CrNi5 (Cmmm)

The starting structure is a calculated one from the Alexandria database (agm002265848).

We optimised the atoms and lattice with plane-wave PBEsol in VASP, keeping the symmetry. We then ran MGGAC (VASP) on the result. For comparison we relaxed it with the machine-learned potential PET-OMat-S.

Computing times, on virtual CPUs of a shared Intel Xeon server
Method | k-points | One run
PBEsol (VASP) | 11×11×11 | not given
MGGAC (VASP) | 11×11×11 | not given
r2SCAN+rVV10 (VASP) | 11×11×11 | not given
PET-OMat-S | n/a | under 1 s on 1 CPU
PBEsol+DMFT (w2dynamics) | 10×10×10 | 12 min on 16 CPUs
One run is the wall time to compute the 6-atom cell from scratch, at fixed geometry with those k-points, plus any analysis of its bands, orbitals and charges, which differs between methods. DMFT's k-points and times are for primitive cells, which can have fewer atoms, and one run covers its bands and all the iterations of its loop.

The anisotropy is the energy with the spins across an axis, as a mean over such directions, less that with them along it. Here that axis is the orthorhombic axis of 10.39 Å. It is the spin-orbit part alone, with no dipolar or shape energy, for a perfectly ordered crystal at 0 K, from the magnetic force theorem on a finer k-mesh than the one listed (in the first method, 20×20×19). In tests on 17 metals, PBEsol gave the measured sign for 16, but came within a factor of two for only 10. MGGAC is a meta-GGA whose exchange comes from a model hole and depends on the kinetic energy density alone. Bulk CrNi5 was computed with parallel spins. At its relaxed geometry under PBEsol, the lower of two antiparallel starts ends within 15 meV per magnetic atom, so the true order is left open.

Property | Method and value
Formation energy (eV/atom) | PBEsol gives −0.006, PET-OMat-S gives −0.007
Spin moment per atom (μB) | PBEsol gives 0.25, MGGAC gives 0.83
Volume per atom (Å³) | PBEsol gives 10.47, PET-OMat-S gives 10.86
Magnetocrystalline anisotropy (positive for an easy axis), in meV/atom | PBEsol gives 0.011
Magnetocrystalline anisotropy per volume (positive for an easy axis), in MJ/m³ | PBEsol gives 0.17

It has no band gap in PBEsol, and the states at the Fermi level are mainly Ni d and Cr d. Dynamical mean-field theory (PBEsol+DMFT in w2dynamics; U = 4.5 eV and J = 0.7 eV on Cr d; U = 8.5 eV and J = 0.93 eV on Ni d) describes the paramagnet at 600 K. Such results depend on U and J. The paramagnet is a metal whose quasiparticles are damped, so its mass enhancement is rough. It has a mass enhancement of 2.2 and unscreened d moments of up to 1.6 μB.

At 0 K, PET-OMat-S finds no imaginary vibration in a supercell of 48 atoms.

The crystal is orthorhombic, Cmmm (No. 65), with a = 3.469 Å, b = 10.394 Å, c = 3.483 Å. Its sites are Cr 2a (0, 0, 0); Ni 2c (0, 1/2, 1/2), 4i (0, 0.3368, 0), 4j (0, 0.1661, 1/2).